Relaxed structures: SnSSe

In SnSSe, one S atom in 12 (site 3 of 3) was replaced by P, Cl or As. All runs used one cell of 36 atoms, in which the atoms and the lattice relaxed.

SnSSe (P3m1), relaxed in PBE+D3(BJ) (GPAW):
{"group": "P3m1", "cell": {"a": 3.749, "c": 17.827}, "sites": [["S", "1a", 0, 0, 0.582], ["S", "1b", "1/3", "2/3", 0.425], ["S", "1b", "1/3", "2/3", 0.7442], ["Se", "1a", 0, 0, 0.2531], ["Se", "1a", 0, 0, 0.9058], ["Se", "1b", "1/3", "2/3", 0.0872], ["Sn", "1c", "2/3", "1/3", 0.3434], ["Sn", "1c", "2/3", "1/3", 0.6629], ["Sn", "1c", "2/3", "1/3", 0.9964]]}

P substituting for S (site 3 of 3) in SnSSe (P3m1), 1 in 12, spin-polarized, relaxed in PBE+D3(BJ) (GPAW):
{"group": "P3m1", "cell": {"a": 7.544, "c": 17.355}, "sites": [["P", "1a", 0, 0, 0.4325], ["S", "1a", 0, 0, 0.741], ["S", "1b", "1/3", "2/3", 0.5755], ["S", "3d", 0.3272, 0.1636, 0.5735], ["S", "3d", 0.5014, 0.0028, 0.7394], ["S", "3d", 0.5029, 0.0058, 0.4304], ["Se", "1a", 0, 0, 0.0905], ["Se", "1b", "1/3", "2/3", 0.259], ["Se", "1b", "1/3", "2/3", 0.905], ["Se", "3d", 0.0008, 0.5004, 0.091], ["Se", "3d", 0.3321, 0.1661, 0.2543], ["Se", "3d", 0.3343, 0.1672, 0.9054], ["Sn", "1c", "2/3", "1/3", 0.3443], ["Sn", "1c", "2/3", "1/3", 0.6547], ["Sn", "1c", "2/3", "1/3", 0.9987], ["Sn", "3d", 0.1663, 0.3325, 0.3504], ["Sn", "3d", 0.1665, 0.3329, 0.9978], ["Sn", "3d", 0.1665, 0.3329, 0.6576]]}

Cl substituting for S (site 3 of 3) in SnSSe (P3m1), 1 in 12, relaxed in PBE+D3(BJ) (GPAW):
{"group": "P3m1", "cell": {"a": 7.521, "c": 17.834}, "sites": [["Cl", "1a", 0, 0, 0.4284], ["S", "1a", 0, 0, 0.7462], ["S", "1b", "1/3", "2/3", 0.5844], ["S", "3d", 0.0007, 0.5003, 0.7465], ["S", "3d", 0.0042, 0.5021, 0.4243], ["S", "3d", 0.3338, 0.1669, 0.5844], ["Se", "1a", 0, 0, 0.0869], ["Se", "1b", "1/3", "2/3", 0.2438], ["Se", "1b", "1/3", "2/3", 0.9059], ["Se", "3d", 0.3319, 0.1659, 0.2529], ["Se", "3d", 0.3322, 0.1661, 0.9054], ["Se", "3d", 0.501, 0.002, 0.0868], ["Sn", "1c", "2/3", "1/3", 0.3445], ["Sn", "1c", "2/3", "1/3", 0.6658], ["Sn", "1c", "2/3", "1/3", 0.9948], ["Sn", "3d", 0.1665, 0.3331, 0.9962], ["Sn", "3d", 0.1667, 0.3335, 0.6653], ["Sn", "3d", 0.174, 0.348, 0.3379]]}

As substituting for S (site 3 of 3) in SnSSe (P3m1), 1 in 12, spin-polarized, relaxed in PBE+D3(BJ) (GPAW):
{"group": "P3m1", "cell": {"a": 7.543, "c": 17.492}, "sites": [["As", "1a", 0, 0, 0.4401], ["S", "1a", 0, 0, 0.7408], ["S", "1b", "1/3", "2/3", 0.5765], ["S", "3d", 0.3291, 0.1645, 0.5751], ["S", "3d", 0.5005, 0.0009, 0.74], ["S", "3d", 0.5024, 0.0048, 0.429], ["Se", "1a", 0, 0, 0.0893], ["Se", "1b", "1/3", "2/3", 0.2579], ["Se", "1b", "1/3", "2/3", 0.9052], ["Se", "3d", 0.0005, 0.5003, 0.0896], ["Se", "3d", 0.334, 0.167, 0.9054], ["Se", "3d", 0.3341, 0.1671, 0.2536], ["Sn", "1c", "2/3", "1/3", 0.3448], ["Sn", "1c", "2/3", "1/3", 0.6571], ["Sn", "1c", "2/3", "1/3", 0.9979], ["Sn", "3d", 0.1666, 0.3331, 0.9972], ["Sn", "3d", 0.1666, 0.3331, 0.3487], ["Sn", "3d", 0.1666, 0.3333, 0.6582]]}
